Relaxed structures: Sc4AsSbBi2

One point defect at a time was put into Sc4AsSbBi2: Sc vacancy (next to 2 As, 3 Bi and 1 Sb); Bi vacancy (site 2 of 2). The perfect cell has 32 atoms. Its lattice was held, and the atoms relaxed.

Sc4AsSbBi2 (P2/m), relaxed in PBEsol:
{"group": "P2/m", "cell": {"a": 7.061, "b": 4.055, "c": 7.116, "beta": 109.1}, "sites": [["As", "1g", 0.5, 0, 0.5], ["Bi", "1a", 0, 0, 0], ["Bi", "1e", 0.5, 0.5, 0], ["Sb", "1f", 0, 0.5, 0.5], ["Sc", "2m", 0.2562, 0, 0.7342], ["Sc", "2n", 0.2677, 0.5, 0.2723]]}

A neutral Sc vacancy (next to 2 As, 3 Bi and 1 Sb) in Sc4AsSbBi2 (P2/m), 32-atom cell, relaxed in r2SCAN:
31
Lattice="4.7898 0 6.7818 -7.1494 8.2274 0.0085 -7.1494 -8.2274 0.0085" pbc="T T T"
Bi -7.119 -8.169 0.029
Bi -7.119 -4.172 0.029
Bi -7.153 0.016 0.015
Bi -7.153 4.098 0.015
Bi -10.864 2.057 0.078
Sc -2.525 -4.111 1.826
Sc -9.674 -0.003 1.834
Sc -2.419 0.023 1.791
Sc -5.882 2.057 1.849
Sc -2.419 4.091 1.791
Sc -5.863 -2.071 1.865
Sc -5.863 6.185 1.865
Sb -8.321 -2.057 3.398
Sb -1.172 -2.056 3.389
As -4.758 0.018 3.396
Sb -8.343 2.057 3.389
Sb -1.158 2.057 3.358
As -4.758 4.096 3.396
As -4.708 -4.014 3.453
As -4.708 8.127 3.453
Sc -3.68 -6.171 4.878
Sc -7.002 -4.127 4.927
Sc -3.627 -2.007 4.942
Sc 0.147 0.013 4.918
Sc -3.646 2.057 4.944
Sc -3.627 6.121 4.942
Sc -7.069 0.009 5.011
Sc -7.069 4.105 5.011
Bi -5.933 -2.072 6.794
Bi 1.216 -2.042 6.785
Bi 1.209 2.057 6.771

A neutral Sc vacancy (next to 2 As, 3 Bi and 1 Sb) in Sc4AsSbBi2 (P2/m), 32-atom cell, relaxed in PBEsol:
31
Lattice="4.7353 0 6.7216 -7.0609 8.1098 0.0035 -7.0609 -8.1098 0.0035" pbc="T T T"
Bi -7.014 -8.009 0.046
Bi -7.014 -4.155 0.046
Bi -7.065 0.011 0.004
Bi -7.065 4.044 0.004
Bi -10.77 2.027 0.093
Sc -2.481 -4.051 1.81
Sc -9.542 -0.004 1.814
Sc -2.402 0.019 1.786
Sc -5.802 2.027 1.843
Sc -2.402 4.035 1.786
Sc -5.786 -2.036 1.851
Sc -5.786 6.091 1.851
Sb -1.114 2.027 3.305
As -4.664 -3.982 3.391
Sb -8.218 -2.027 3.362
Sb -1.157 -2.028 3.358
As -4.692 0.012 3.367
Sb -8.235 2.027 3.353
As -4.692 4.043 3.367
As -4.664 8.037 3.391
Sc -3.641 -6.082 4.812
Sc -6.914 -4.066 4.878
Sc -3.581 -1.996 4.884
Sc -6.968 0.004 4.944
Sc 0.147 0.011 4.875
Sc -3.6 2.027 4.891
Sc -6.968 4.05 4.944
Sc -3.581 6.051 4.884
Bi -5.852 -2.043 6.725
Bi 1.209 -2.011 6.721
Bi 1.198 2.027 6.712

A neutral Bi vacancy (site 2 of 2) in Sc4AsSbBi2 (P2/m), 32-atom cell, relaxed in r2SCAN:
{"group": "C2/m", "cell": {"a": 14.299, "b": 16.455, "c": 8.303, "beta": 125.16}, "sites": [["As", "8j", 0.2492, 0.1245, 0.4977], ["Bi", "2b", 0, 0.5, 0], ["Bi", "4g", 0, 0.2484, 0], ["Bi", "8j", 0.2472, 0.1235, 0], ["Sb", "2c", 0, 0, 0.5], ["Sb", "2d", 0, 0.5, 0.5], ["Sb", "4h", 0, 0.2474, 0.5], ["Sc", "4i", 0.2474, 0, 0.7279], ["Sc", "4i", 0.2481, 0.5, 0.7278], ["Sc", "8j", 0.0095, 0.3746, 0.2639], ["Sc", "8j", 0.0112, 0.1238, 0.2644], ["Sc", "8j", 0.2483, 0.251, 0.7306]]}

A neutral Bi vacancy (site 2 of 2) in Sc4AsSbBi2 (P2/m), 32-atom cell, relaxed in PBEsol:
{"group": "C2/m", "cell": {"a": 14.122, "b": 16.22, "c": 8.222, "beta": 125.14}, "sites": [["As", "8j", 0.2495, 0.1247, 0.4983], ["Bi", "2b", 0, 0.5, 0], ["Bi", "4g", 0, 0.2488, 0], ["Bi", "8j", 0.2477, 0.1237, 0.9999], ["Sb", "2c", 0, 0, 0.5], ["Sb", "2d", 0, 0.5, 0.5], ["Sb", "4h", 0, 0.2463, 0.5], ["Sc", "4i", 0.2472, 0, 0.7253], ["Sc", "4i", 0.2487, 0.5, 0.7271], ["Sc", "8j", 0.0105, 0.3743, 0.2662], ["Sc", "8j", 0.0118, 0.1228, 0.2632], ["Sc", "8j", 0.2479, 0.251, 0.7281]]}
